B5N2Sb2As (C2)

B5N2Sb2As was built from Ga5N2As3 (C2; itself made from GaAs by substitution) by replacing 66.7% of the As by Sb in an ordered pattern, then replacing Ga by B.

How was it computed?
VASP relaxed the cell in PBEsol, with PBE PAW potentials (B, N, As, Sb), a 520 eV cutoff, Gaussian smearing of 0.1 eV. That geometry also served for r2SCAN (VASP). A copy was also relaxed with the machine-learned potential PET-MAD-S 1.6.

Computing times, on virtual CPUs of a shared server
Method | k-points | One run
PBEsol (VASP) | 7×7×5 | 2.5 min on 1 CPU
r2SCAN (VASP) | 7×7×5 | 3.8 min on 2 CPUs
PET-MAD-S 1.6 | n/a | under 1 s on 1 CPU
One run is the wall time to compute the 10-atom cell from scratch, at fixed geometry with those k-points, plus any analysis of its bands, orbitals and charges, which differs between methods.

Where are the atoms?
data_B5N2Sb2As
_symmetry_space_group_name_H-M 'C2'
_symmetry_Int_Tables_number 5
_cell_length_a 9.998
_cell_length_b 4.481
_cell_length_c 7.091
_cell_angle_alpha 90
_cell_angle_beta 133.77
_cell_angle_gamma 90
loop_
_atom_site_label
_atom_site_fract_x
_atom_site_fract_y
_atom_site_fract_z
N1 0.1985 0.3428 0.5769
B1 0.1525 0.1049 0.3648
B2 0.2196 0.6626 0.1719
B3 0 0.4823 0.5
Sb1 0.4078 0.3447 0.2127
As1 0 0.3577 0

What does the calculation predict?
Property | Method and value
Band gap (eV) | PBEsol gives 0.80, r2SCAN gives 1.17
Formation energy (eV/atom) | PBEsol gives 0.236, PET-MAD-S 1.6 gives 0.325
Volume per atom (Å³) | PBEsol gives 11.47, PET-MAD-S 1.6 gives 11.62
Harmonic-mean electron mass (m_e) | PBEsol gives 0.271
Harmonic-mean hole mass (m_e) | PBEsol gives 0.76

In PBEsol the gap is direct; the valence edge is mainly B p and As p.

What is known of its stability?
At 0 K, PET-MAD-S 1.6 finds it unstable against strain. In PBEsol it is unstable against its elements.